Crystal record: RhZnSn (F-43m)

This crystal was built from AgZnSn (F-43m) by replacing Ag by Rh.

How was it computed?
r2SCAN: meta-GGA DFT (our DFT code), gave the structure
HSE06: hybrid DFT (our DFT code), relaxed for itself

Computing times, on virtual CPUs of a shared AMD EPYC server
Method | k-points | One run
r2SCAN (our DFT code) | 11×11×11 | 25 s on 1 CPU
TPSS (VASP) | 11×11×11 | not given
SCAN+rVV10 (VASP) | 11×11×11 | not given
HSE06 (our DFT code) | 9×9×9 | 28 s on 4 CPUs
PBEsol+DMFT (w2dynamics) | 18×18×18 | not given
One run is the wall time to compute the 3-atom cell from scratch, at fixed geometry with those k-points, plus any analysis of its bands, orbitals and charges, which differs between methods. DMFT's k-points and times are for primitive cells, which can have fewer atoms, and one run covers its bands and all the iterations of its loop.

The plasma energy is the unscreened one, from the bands' slopes on the Fermi surface, which was sampled on a fine grid of its own, and not on the k-mesh. It is not the plasmon's energy, which is shifted by transitions between bands. Among metals that have been measured, Drude fits to optical data mostly come within 10% of such values for simple and noble metals. They are up to about 40% lower for transition metals and their compounds, and lower still for strongly correlated ones. The resistivity is only the part that phonons cause in a perfect, ordered crystal, by the Boltzmann equation with harmonic phonons and no thermal expansion. ABINIT's is scaled to our DFT code's PBEsol plasma energy. In tests, half of 74 compounds measured 1.1 to 2 times r2SCAN's value, or 1.2 to 2.1 times PBEsol's, in part from their defects. A quarter measured more, carbides often several times as much, and a few about a third less than was computed. HSE06 tends to make a metal's bands too wide and its moments too large, so a GGA is often nearer to measurement.

Where are the atoms?
The crystal is cubic, F-43m (No. 216), with a = 6.077 Å. Its sites are Zn 4c (1/4, 1/4, 1/4); Rh 4a (0, 0, 0); Sn 4d (1/4, 1/4, 3/4).

What does the calculation predict?
Property | r2SCAN | HSE06
Formation energy (eV/atom) | −0.325 | −0.426
Volume per atom (Å³) | 18.70 | 18.72
Resistivity from phonons at 300 K (mean over directions), in μΩ cm | 12.4 | n/a
Drude plasma energy (mean over directions), in eV | 7.51 | n/a

It has no band gap in r2SCAN, and the states at the Fermi level are mainly Sn p and Rh d. It has none in HSE06 either. Dynamical mean-field theory (PBEsol+DMFT in w2dynamics; U = 4.5 eV and J = 0.67 eV on Rh d) describes the paramagnet at 600 K. Such results depend on U and J. The paramagnet is a Fermi liquid. It has a mass enhancement of 1.0 and no large unscreened d moment.

What is known of its stability?
At 0 K, r2SCAN finds no imaginary vibration in a supercell of 192 atoms.